Relaxed structures: W2Mo2Ge3Si5

The amount of Sn in W2Mo2Ge3Si5 was varied, by putting it in place of one W atom (next to 3 Ge and 7 Si) in cells of 36 and 24 atoms. In each cell the atoms and the lattice relaxed.

Sn substituting for W (next to 3 Ge and 7 Si) in W2Mo2Ge3Si5 (Amm2), 16.7% Sn, relaxed in r2SCAN (VASP):
{"group": "Amm2", "cell": {"a": 9.285, "b": 13.978, "c": 7.999}, "sites": [["Ge", "2a", 0, 0, 0.662], ["Ge", "2b", 0.5, 0, 0.3354], ["Ge", "2b", 0.5, 0, 0.6626], ["Ge", "4d", 0, 0.1739, 0.169], ["Ge", "4e", 0.5, 0.1665, 0.8327], ["Ge", "4e", 0.5, 0.1667, 0.1651], ["Mo", "4c", 0.2497, 0, 0.498], ["Mo", "8f", 0.249, 0.1671, 0.9975], ["Si", "2a", 0, 0, 0.3476], ["Si", "4c", 0.2614, 0, 0.1673], ["Si", "4c", 0.2635, 0, 0.833], ["Si", "4d", 0, 0.1754, 0.8323], ["Si", "8f", 0.2475, 0.1671, 0.6626], ["Si", "8f", 0.2511, 0.1671, 0.3384], ["Sn", "2a", 0, 0, 0.0037], ["W", "2b", 0.5, 0, 0.9998], ["W", "4d", 0, 0.1658, 0.5006], ["W", "4e", 0.5, 0.1684, 0.4995]]}

Sn substituting for W (next to 3 Ge and 7 Si) in W2Mo2Ge3Si5 (Amm2), 16.7% Sn, relaxed in PBEsol (VASP):
{"group": "Amm2", "cell": {"a": 9.242, "b": 13.907, "c": 8.015}, "sites": [["Ge", "2a", 0, 0, 0.6616], ["Ge", "2b", 0.5, 0, 0.3355], ["Ge", "2b", 0.5, 0, 0.6626], ["Ge", "4d", 0, 0.1735, 0.1695], ["Ge", "4e", 0.5, 0.1664, 0.8326], ["Ge", "4e", 0.5, 0.1666, 0.1651], ["Mo", "4c", 0.25, 0, 0.498], ["Mo", "8f", 0.2489, 0.1671, 0.9976], ["Si", "2a", 0, 0, 0.3472], ["Si", "4c", 0.2609, 0, 0.1681], ["Si", "4c", 0.263, 0, 0.8322], ["Si", "4d", 0, 0.1748, 0.8321], ["Si", "8f", 0.2476, 0.167, 0.6632], ["Si", "8f", 0.251, 0.167, 0.3379], ["Sn", "2a", 0, 0, 0.0033], ["W", "2b", 0.5, 0, 0.9998], ["W", "4d", 0, 0.166, 0.5006], ["W", "4e", 0.5, 0.1684, 0.4995]]}

Sn substituting for W (next to 3 Ge and 7 Si) in W2Mo2Ge3Si5 (Amm2), 25% Sn, relaxed in r2SCAN (VASP):
24
Lattice="0 4.6594 0 0 0 -8.0646 -9.3621 0 0" pbc="T T T"
Sn 0 0 -8.041
Si -6.899 0 -6.71
Si -2.463 0 -6.71
Ge -4.681 2.33 -6.732
Ge 0 2.33 -6.62
Ge -4.681 0 -5.356
Si -7.003 2.33 -5.321
Si -2.36 2.33 -5.321
Si 0 0 -5.246
Mo -7.022 0 -4.05
Mo -2.341 0 -4.05
W -4.681 2.33 -4.038
W 0 2.33 -4.019
Ge -4.681 0 -2.728
Ge 0 0 -2.748
Si -7.04 2.33 -2.732
Si -2.323 2.33 -2.732
Si -6.878 0 -1.358
Si -2.484 0 -1.358
Ge -4.681 2.33 -1.355
Si 0 2.33 -1.432
W -4.681 0 -0.006
Mo -7.001 2.33 -0.025
Mo -2.361 2.33 -0.025

Sn substituting for W (next to 3 Ge and 7 Si) in W2Mo2Ge3Si5 (Amm2), 25% Sn, relaxed in PBEsol (VASP):
24
Lattice="0 4.6349 0 0 0 -8.0853 -9.3099 0 0" pbc="T T T"
Sn 0 0 -8.063
Si -6.869 0 -6.719
Si -2.441 0 -6.719
Ge -4.655 2.317 -6.748
Ge 0 2.317 -6.63
Ge -4.655 0 -5.37
Si 0 0 -5.262
Si -6.964 2.317 -5.338
Si -2.346 2.317 -5.338
Mo -6.98 0 -4.06
Mo -2.33 0 -4.06
W -4.655 2.317 -4.049
W 0 2.317 -4.028
Ge 0 0 -2.756
Ge -4.655 0 -2.737
Si -6.998 2.317 -2.736
Si -2.312 2.317 -2.736
Si -6.848 0 -1.37
Si -2.462 0 -1.37
Ge -4.655 2.317 -1.358
Si 0 2.317 -1.439
W -4.655 0 -0.006
Mo -6.965 2.317 -0.024
Mo -2.345 2.317 -0.024
